Relaxed structures: Sc2HfCu

In Sc2HfCu, every Cu atom was replaced by Pd or Ag. Each began in the structure of Sc2HfCu, and the atoms and the lattice relaxed within its symmetry.

Sc2HfCu (P4/mmm), relaxed in optB88-vdW (VASP):
{"group": "P4/mmm", "cell": {"a": 3.162, "c": 7.923}, "sites": [["Cu", "1d", 0.5, 0.5, 0.5], ["Hf", "1c", 0.5, 0.5, 0], ["Sc", "2g", 0, 0, 0.2824]]}

Sc2HfCu (P4/mmm), relaxed in vdW-DF3-opt2 (Quantum ESPRESSO):
{"group": "P4/mmm", "cell": {"a": 3.141, "c": 7.876}, "sites": [["Cu", "1d", 0.5, 0.5, 0.5], ["Hf", "1c", 0.5, 0.5, 0], ["Sc", "2g", 0, 0, 0.2835]]}

Sc2HfPd (P4/mmm), relaxed in PBEsol (our DFT code):
{"group": "P4/mmm", "cell": {"a": 3.254, "c": 7.437}, "sites": [["Hf", "1c", 0.5, 0.5, 0], ["Pd", "1d", 0.5, 0.5, 0.5], ["Sc", "2g", 0, 0, 0.2814]]}

Sc2HfPd (P4/mmm), relaxed in optB88-vdW (VASP):
{"group": "P4/mmm", "cell": {"a": 3.282, "c": 7.495}, "sites": [["Hf", "1c", 0.5, 0.5, 0], ["Pd", "1d", 0.5, 0.5, 0.5], ["Sc", "2g", 0, 0, 0.2803]]}

Sc2HfPd (P4/mmm), relaxed in vdW-DF3-opt2 (Quantum ESPRESSO):
{"group": "P4/mmm", "cell": {"a": 3.266, "c": 7.452}, "sites": [["Hf", "1c", 0.5, 0.5, 0], ["Pd", "1d", 0.5, 0.5, 0.5], ["Sc", "2g", 0, 0, 0.2806]]}

Sc2HfAg (P4/mmm), relaxed in optB88-vdW (VASP):
{"group": "P4/mmm", "cell": {"a": 3.204, "c": 8.264}, "sites": [["Ag", "1d", 0.5, 0.5, 0.5], ["Hf", "1c", 0.5, 0.5, 0], ["Sc", "2g", 0, 0, 0.2621]]}

Sc2HfAg (P4/mmm), relaxed in vdW-DF3-opt2 (Quantum ESPRESSO):
{"group": "P4/mmm", "cell": {"a": 3.189, "c": 8.221}, "sites": [["Ag", "1d", 0.5, 0.5, 0.5], ["Hf", "1c", 0.5, 0.5, 0], ["Sc", "2g", 0, 0, 0.263]]}

Sc2HfPd (P4/mmm), held on the lattice of Sc2HfCu, relaxed in r2SCAN (our DFT code):
{"group": "P4/mmm", "cell": {"a": 3.165, "c": 8.017}, "sites": [["Hf", "1c", 0.5, 0.5, 0], ["Pd", "1d", 0.5, 0.5, 0.5], ["Sc", "2g", 0, 0, 0.2845]]}

Sc2HfPd (P4/mmm), held on the lattice of Sc2HfCu, relaxed in PBEsol (our DFT code):
{"group": "P4/mmm", "cell": {"a": 3.133, "c": 7.872}, "sites": [["Hf", "1c", 0.5, 0.5, 0], ["Pd", "1d", 0.5, 0.5, 0.5], ["Sc", "2g", 0, 0, 0.282]]}

Sc2HfPd (P4/mmm), held on the lattice of Sc2HfCu, relaxed in optB88-vdW (VASP):
{"group": "P4/mmm", "cell": {"a": 3.162, "c": 7.922}, "sites": [["Hf", "1c", 0.5, 0.5, 0], ["Pd", "1d", 0.5, 0.5, 0.5], ["Sc", "2g", 0, 0, 0.2811]]}

Sc2HfPd (P4/mmm), held on the lattice of Sc2HfCu, relaxed in vdW-DF3-opt2 (Quantum ESPRESSO):
{"group": "P4/mmm", "cell": {"a": 3.141, "c": 7.876}, "sites": [["Hf", "1c", 0.5, 0.5, 0], ["Pd", "1d", 0.5, 0.5, 0.5], ["Sc", "2g", 0, 0, 0.2811]]}
